Crystal record: InGa3Se4I4 (P1)

This crystal was modelled from AlSeI (C2/m) by replacing Al by Ga, then replacing 25% of the Ga by In in an ordered pattern.

The geometry is from r2SCAN+D3(BJ) (our DFT code, 500 eV cutoff). Single-point runs followed with G0W0@r2SCAN (VASP).

Computing times, on virtual CPUs of a shared AMD EPYC server
Method | k-points | One run
r2SCAN+D3(BJ) (our DFT code) | 4×4×4 | 2.8 min on 2 CPUs
r2SCAN+D3(BJ)-ATM+SOC (our DFT code) | 4×4×4 | 3.4 min on 6 CPUs
HSE06+D3(BJ) (our DFT code) | 2×2×2 | 1.9 min on 1 CPU
G0W0@r2SCAN (VASP) | 2×2×2 | not given
evGW@r2SCAN (VASP) | 2×2×2 | not given
One run is the wall time to compute the 12-atom cell from scratch, at fixed geometry with those k-points, plus any analysis of its bands, orbitals and charges, which differs between methods. Semilocal runs correct the energies, forces and stresses of HSE06+D3(BJ) (our DFT code) for a coarse k-mesh, and a single run's time leaves them out.

The G0W0@r2SCAN gap is rough, as its basis and k-mesh aren't fully converged. Spin-orbit coupling is left out of the properties listed below, though the crystal holds I. The formation energy's elemental references include the I2 molecule.

Band gap (eV): r2SCAN+D3(BJ) gives 1.50, G0W0@r2SCAN gives 2.77
Formation energy (eV/atom): r2SCAN+D3(BJ) gives −0.752
Volume per atom (Å³): r2SCAN+D3(BJ) gives 32.89

In r2SCAN+D3(BJ) the gap is direct in this ordered cell; the valence edge is mainly I p; the conduction edge is mainly Ga s and Se p. evGW@r2SCAN tends to overestimate gaps. The self-consistent evGW@r2SCAN in the program VASP gives a band gap of 3.13 eV. rVV10 in our DFT code disagrees on the band gap, giving 0.80 eV. The hybrid DD-RSH-CAM in our DFT code has no result, as it needs a permittivity, and no sound one was reached.

At 0 K, r2SCAN+D3(BJ) finds no imaginary vibration at the zone centre. Its r2SCAN+D3(BJ) energy of mixing from GaSeI and InSeI in the C2/m structure is +4 meV/atom.

The crystal is triclinic (P1). Its primitive cell in fractional coordinates:
a, b, c = 7.879, 7.943, 8.172 Å; α, β, γ = 76.02°, 61.75°, 104.67°
In 0.7216 0.9445 0.941
Ga 0.685 0.4331 0.9554
Ga 0.2999 0.5615 0.0576
Ga 0.3037 0.0619 0.0491
Se 0.4512 0.9036 0.8252
Se 0.456 0.4089 0.8267
Se 0.5284 0.5768 0.1887
Se 0.5262 0.0933 0.1864
I 0.1376 0.1226 0.6524
I 0.0786 0.5975 0.6941
I 0.9053 0.3958 0.3196
I 0.9065 0.9006 0.3038